Trigonal Y2AlInN4 from first principles

This crystal was modelled from Y2ScInN4 (R-3m; itself made from ScN by substitution) by replacing Sc by Al.

The DFT code relaxed the cell in PBEsol, with the DFT code's soft PAW datasets, plane waves to 420 eV, Gaussian smearing of 0.02 eV. That geometry also served for the hybrid HSE03. A copy was also relaxed with the machine-learned potential PET-MAD-S 1.6 and r2SCAN.

Computing times, on virtual CPUs of a shared Intel Xeon (Granite Rapids) server
Method | k-points | One run
PBEsol | 9×9×9 | 44 s on 1 CPU
r2SCAN | 9×9×9 | 56 s on 1 CPU
HSE03 | 5×5×5 | 3.3 min on 1 CPU
PET-MAD-S 1.6 | n/a | under 1 s on 1 CPU
One run is the wall time to compute the 8-atom cell from scratch, at fixed geometry with those k-points, plus any analysis of its bands, orbitals and charges, which differs between methods.

The HSE03 k-mesh misses a band edge, which was reached by a step of 0.30 eV along the PBEsol bands. In PBEsol, the valence edge lies off the points of symmetry and was only roughly located, which at times puts the hole mass 10% or more off.

The crystal is trigonal, R-3m (No. 166, hexagonal axes), with a = 3.307 Å, c = 31.331 Å. Its sites are N 6c (0, 0, 0.3687), 6c (0, 0, 0.1238); Al 3a (0, 0, 0); Y 6c (0, 0, 0.2531); In 3b (0, 0, 1/2). Y has 6 N at 2.35 to 2.37 Å; Al has 6 N at 2.21 Å; In has 6 N at 2.33 Å.

Property | PBEsol | HSE03 | PET-MAD-S 1.6 | r2SCAN
Band gap (eV) | 1.39 | 2.35 | n/a | 1.89
Formation energy (eV/atom) | −1.078 | n/a | −1.228 | n/a
Volume per atom (Å³) | 12.36 | n/a | 12.48 | 12.53
Mean static permittivity | 36.9 | n/a | n/a | 37.5
Bulk modulus (GPa) | 185 | n/a | 181 | 187
Harmonic-mean electron mass (m_e) | 0.444 | n/a | n/a | n/a
Harmonic-mean hole mass (m_e) | 0.69 | n/a | n/a | n/a
Mean electronic permittivity | 8.37 | n/a | n/a | 7.40
Shear modulus (GPa) | 84 | n/a | 81 | 83
Debye temperature from elasticity (K) | 525 | n/a | 516 | 522
Highest TO phonon at Γ (cm⁻¹) | 621 | n/a | 645 | 641

In PBEsol the gap is indirect; the valence edge is mainly N p; the conduction edge is mainly Y d.

At 0 K, PBEsol finds no imaginary vibration at the zone centre.